Relaxed structures: Sn4TeS7

Biaxial strain was applied to Sn4TeS7 in the (0001) plane. Positive strain is tensile. The atoms and the rest of the lattice relaxed, so that the only stress is the imposed one.

Sn4TeS7 (P3m1), relaxed in r2SCAN+D3(BJ) (our DFT code):
{"group": "P3m1", "cell": {"a": 7.429, "c": 6.147}, "sites": [["S", "1a", 0, 0, 0.2442], ["S", "3d", 0.3312, 0.1656, 0.7701], ["S", "3d", 0.5014, 0.0028, 0.2403], ["Sn", "1c", "2/3", "1/3", 0.9999], ["Sn", "3d", 0.1648, 0.3297, 0.0064], ["Te", "1b", "1/3", "2/3", 0.7053]]}

Sn4TeS7 (P3m1), relaxed in rVV10 (our DFT code):
{"group": "P3m1", "cell": {"a": 7.605, "c": 5.99}, "sites": [["S", "1a", 0, 0, 0.2559], ["S", "3d", 0.3303, 0.1652, 0.759], ["S", "3d", 0.5022, 0.0045, 0.2517], ["Sn", "1c", "2/3", "1/3", 0.9971], ["Sn", "3d", 0.1646, 0.3291, 0.0073], ["Te", "1b", "1/3", "2/3", 0.693]]}

Sn4TeS7 (P3m1), relaxed in LDA (CP2K):
{"group": "P3m1", "cell": {"a": 7.383, "c": 5.801}, "sites": [["S", "1a", 0, 0, 0.26], ["S", "3d", 0.3291, 0.1646, 0.7557], ["S", "3d", 0.5026, 0.0051, 0.2541], ["Sn", "1c", "2/3", "1/3", 0.9948], ["Sn", "3d", 0.1646, 0.3292, 0.0077], ["Te", "1b", "1/3", "2/3", 0.6927]]}

Sn4TeS7 (P3m1), -1.5% biaxial strain in the (0001) plane, relaxed in r2SCAN+D3(BJ) (our DFT code):
{"group": "P3m1", "cell": {"a": 7.318, "c": 6.222}, "sites": [["S", "1a", 0, 0, 0.7559], ["S", "3d", 0.3309, 0.1654, 0.23], ["S", "3d", 0.5015, 0.003, 0.7595], ["Sn", "1c", "2/3", "1/3", 0.0008], ["Sn", "3d", 0.1652, 0.3304, 0.9934], ["Te", "1b", "1/3", "2/3", 0.2947]]}

Sn4TeS7 (P3m1), -1.5% biaxial strain in the (0001) plane, relaxed in rVV10 (our DFT code):
{"group": "P3m1", "cell": {"a": 7.491, "c": 6.088}, "sites": [["S", "1b", "1/3", "2/3", 0.2546], ["S", "3d", 0.1684, 0.3367, 0.7599], ["S", "3d", 0.3285, 0.1643, 0.2507], ["Sn", "1a", 0, 0, 0.9959], ["Sn", "3d", 0.0033, 0.5017, 0.0078], ["Te", "1c", "2/3", "1/3", 0.6945]]}

Sn4TeS7 (P3m1), -1.5% biaxial strain in the (0001) plane, relaxed in LDA (CP2K):
{"group": "P3m1", "cell": {"a": 7.272, "c": 5.909}, "sites": [["S", "1a", 0, 0, 0.2579], ["S", "3d", 0.0053, 0.5026, 0.2524], ["S", "3d", 0.1644, 0.3288, 0.7574], ["Sn", "1b", "1/3", "2/3", 0.994], ["Sn", "3d", 0.3301, 0.165, 0.0081], ["Te", "1c", "2/3", "1/3", 0.6943]]}

Sn4TeS7 (P3m1), +1.5% biaxial strain in the (0001) plane, relaxed in r2SCAN+D3(BJ) (our DFT code):
{"group": "P3m1", "cell": {"a": 7.541, "c": 6.063}, "sites": [["S", "1c", "2/3", "1/3", 0.7554], ["S", "3d", 0.168, 0.336, 0.7596], ["S", "3d", 0.501, 0.002, 0.2299], ["Sn", "1b", "1/3", "2/3", 0.9991], ["Sn", "3d", 0.3377, 0.1689, 0.9939], ["Te", "1a", 0, 0, 0.2952]]}

Sn4TeS7 (P3m1), +1.5% biaxial strain in the (0001) plane, relaxed in rVV10 (our DFT code):
{"group": "P3m1", "cell": {"a": 7.719, "c": 5.881}, "sites": [["S", "1b", "1/3", "2/3", 0.2576], ["S", "3d", 0.168, 0.3361, 0.7577], ["S", "3d", 0.3293, 0.1646, 0.2534], ["Sn", "1a", 0, 0, 0.9987], ["Sn", "3d", 0.0052, 0.5026, 0.0066], ["Te", "1c", "2/3", "1/3", 0.6908]]}

Sn4TeS7 (P3m1), +1.5% biaxial strain in the (0001) plane, relaxed in LDA (CP2K):
{"group": "P3m1", "cell": {"a": 7.493, "c": 5.682}, "sites": [["S", "1a", 0, 0, 0.2625], ["S", "3d", 0.0049, 0.5025, 0.2563], ["S", "3d", 0.1647, 0.3294, 0.7536], ["Sn", "1b", "1/3", "2/3", 0.9958], ["Sn", "3d", 0.3283, 0.1641, 0.0073], ["Te", "1c", "2/3", "1/3", 0.6901]]}

Sn4TeS7 (P3m1), +3% biaxial strain in the (0001) plane, relaxed in r2SCAN+D3(BJ) (our DFT code):
{"group": "P3m1", "cell": {"a": 7.653, "c": 5.969}, "sites": [["S", "1a", 0, 0, 0.2453], ["S", "3d", 0.3315, 0.1658, 0.7698], ["S", "3d", 0.5013, 0.0026, 0.2409], ["Sn", "1c", "2/3", "1/3", 0.002], ["Sn", "3d", 0.1641, 0.3282, 0.0056], ["Te", "1b", "1/3", "2/3", 0.7038]]}

Sn4TeS7 (P3m1), +3% biaxial strain in the (0001) plane, relaxed in rVV10 (our DFT code):
{"group": "P3m1", "cell": {"a": 7.833, "c": 5.762}, "sites": [["S", "1a", 0, 0, 0.2597], ["S", "3d", 0.3309, 0.1654, 0.756], ["S", "3d", 0.5018, 0.0036, 0.2555], ["Sn", "1c", "2/3", "1/3", 0.0006], ["Sn", "3d", 0.1635, 0.327, 0.0058], ["Te", "1b", "1/3", "2/3", 0.6877]]}

Sn4TeS7 (P3m1), +3% biaxial strain in the (0001) plane, relaxed in LDA (CP2K):
{"group": "P3m1", "cell": {"a": 7.604, "c": 5.55}, "sites": [["S", "1c", "2/3", "1/3", 0.7343], ["S", "3d", 0.169, 0.338, 0.7408], ["S", "3d", 0.5018, 0.0037, 0.2491], ["Sn", "1b", "1/3", "2/3", 0.0029], ["Sn", "3d", 0.3395, 0.1697, 0.9933], ["Te", "1a", 0, 0, 0.3134]]}

Sn4TeS7 (P3m1), +3% biaxial strain in the (0001) plane, other dimensions held, relaxed in r2SCAN+D3(BJ) (our DFT code):
{"group": "P3m1", "cell": {"a": 7.653, "c": 6.147}, "sites": [["S", "1a", 0, 0, 0.2379], ["S", "3d", 0.3322, 0.1661, 0.7765], ["S", "3d", 0.5006, 0.0013, 0.2347], ["Sn", "1c", "2/3", "1/3", 0.0038], ["Sn", "3d", 0.1643, 0.3285, 0.005], ["Te", "1b", "1/3", "2/3", 0.7098]]}

Sn4TeS7 (P3m1), +3% biaxial strain in the (0001) plane, other dimensions held, relaxed in rVV10 (our DFT code):
{"group": "P3m1", "cell": {"a": 7.833, "c": 5.99}, "sites": [["S", "1a", 0, 0, 0.2496], ["S", "3d", 0.3317, 0.1659, 0.7652], ["S", "3d", 0.501, 0.002, 0.247], ["Sn", "1c", "2/3", "1/3", 0.0037], ["Sn", "3d", 0.1639, 0.3277, 0.0049], ["Te", "1b", "1/3", "2/3", 0.6955]]}

Sn4TeS7 (P3m1), +3% biaxial strain in the (0001) plane, other dimensions held, relaxed in LDA (CP2K):
{"group": "P3m1", "cell": {"a": 7.604, "c": 5.801}, "sites": [["S", "1c", "2/3", "1/3", 0.7465], ["S", "3d", 0.1679, 0.3357, 0.7508], ["S", "3d", 0.5013, 0.0026, 0.2379], ["Sn", "1b", "1/3", "2/3", 0.9989], ["Sn", "3d", 0.3386, 0.1693, 0.9946], ["Te", "1a", 0, 0, 0.3049]]}
